Relaxed structures: Nb2MoO6

The Nb and Mo atoms of Nb2MoO6 were arranged in different patterns on the sites that they share. All patterns used one cell of 18 atoms with 6 of these sites, and the atoms and the lattice relaxed.

Nb2MoO6 (P-31m), P-31m order with 67% unlike pairs, relaxed in r2SCAN (VASP):
{"group": "P-31m", "cell": {"a": 5.106, "c": 4.501}, "sites": [["Mo", "1b", 0, 0, 0.5], ["Nb", "2c", "1/3", "2/3", 0], ["O", "6k", 0, 0.3249, 0.2493]]}

Nb2MoO6 (P-31m), P-31m order with 67% unlike pairs, relaxed in PBEsol (VASP):
{"group": "P-31m", "cell": {"a": 5.062, "c": 4.516}, "sites": [["Mo", "1b", 0, 0, 0.5], ["Nb", "2c", "1/3", "2/3", 0], ["O", "6k", 0, 0.3232, 0.2507]]}

Nb2MoO6 (P-31c), relaxed in PBEsol (VASP):
{"group": "P-31c", "cell": {"a": 4.941, "c": 9.507}, "sites": [["Mo", "2c", "1/3", "2/3", 0.25], ["Nb", "2b", 0, 0, 0], ["Nb", "2d", "1/3", "2/3", 0.75], ["O", "12i", 0.0037, 0.3249, 0.3748]]}

Nb2MoO6 (P3), unstable to distortion according to a learned potential, relaxed in PBEsol (VASP):
{"group": "P3", "cell": {"a": 4.994, "c": 9.308}, "sites": [["Mo", "1a", 0, 0, 0.5042], ["Mo", "1b", "1/3", "2/3", 0.7449], ["Nb", "1a", 0, 0, 0.998], ["Nb", "1b", "1/3", "2/3", 0.257], ["Nb", "1c", "2/3", "1/3", 0.5031], ["Nb", "1c", "2/3", "1/3", 0.9973], ["O", "3d", 0.0085, 0.3428, 0.1207], ["O", "3d", 0.009, 0.668, 0.8748], ["O", "3d", 0.0108, 0.6677, 0.3738], ["O", "3d", 0.0177, 0.3421, 0.6292]]}

Nb2MoO6 (P-31m), P-31m order with 33% unlike pairs, unstable to distortion according to a learned potential, relaxed in PBEsol (VASP):
{"group": "P-31m", "cell": {"a": 4.94, "c": 9.524}, "sites": [["Mo", "2d", "1/3", "2/3", 0.5], ["Nb", "2c", "1/3", "2/3", 0], ["Nb", "2e", 0, 0, 0.2574], ["O", "6k", 0, 0.3236, 0.6281], ["O", "6k", 0, 0.3245, 0.1221]]}
